Relaxed structures: LuScO3

In LuScO3, every Lu atom was replaced by Y, La or Bi. Each began in the structure of LuScO3, and the atoms and the lattice relaxed within its symmetry.

BiScO3 (P3m1), held on the lattice of LuScO3, relaxed in PBE (VASP):
{"group": "P3m1", "cell": {"a": 3.484, "c": 5.715}, "sites": [["Bi", "1b", "1/3", "2/3", 0.7702], ["O", "1a", 0, 0, 0.6118], ["O", "1b", "1/3", "2/3", 0.3368], ["O", "1c", "2/3", "1/3", 0.0286], ["Sc", "1a", 0, 0, 0.2526]]}
